CaGd2Zn6 (P6/mmm)

This crystal was modelled from CaLa2Zn6 (P6/mmm) by replacing La by Gd.

VASP relaxed the cell in PBEsol, with PBE PAW potentials (Ca_sv, Zn, Gd), a 500 eV cutoff, Gaussian smearing of 0.1 eV. A copy was also relaxed with the machine-learned potential MACE-MPA-0.

Computing times, on virtual CPUs of a shared Intel Xeon server
Method | k-points | One run
PBEsol (VASP) | 5×5×8 | 6.4 min on 16 CPUs
MACE-MPA-0 | n/a | under 1 s on 1 CPU
One run is the wall time to compute the 9-atom cell from scratch, at fixed geometry with those k-points, plus any analysis of its bands, orbitals and charges, which differs between methods.

A machine-learned potential finds that this structure, once disturbed, distorts and gains at least 19 meV per atom. PBEsol: Without U the 4f levels lie too near the Fermi level. The density of states is a broadened average over interpolated bands, and can be 20% or more from the value at the Fermi level itself. The spins were started parallel, and another order may lie lower.

Hexagonal, P6/mmm (No. 191), with a = 7.664 Å, c = 3.540 Å
Ca 1a (0, 0, 0)
Zn 6k (0, 0.3337, 1/2)
Gd 2c (1/3, 2/3, 0)

At 0 K, MACE-MPA-0 finds no imaginary vibration in a supercell of 18 atoms.

Property | Method and value
Formation energy (eV/atom) | PBEsol gives −0.330, MACE-MPA-0 gives −0.349
Spin moment per atom (μB) | PBEsol gives 1.63
Volume per atom (Å³) | PBEsol gives 20.00, MACE-MPA-0 gives 21.25
Bulk modulus (GPa) | MACE-MPA-0 gives 51
Density of states at E_F (states/eV per atom) | PBEsol gives 0.76

It has no band gap in PBEsol, and the states at the Fermi level are mainly Zn p and Gd d.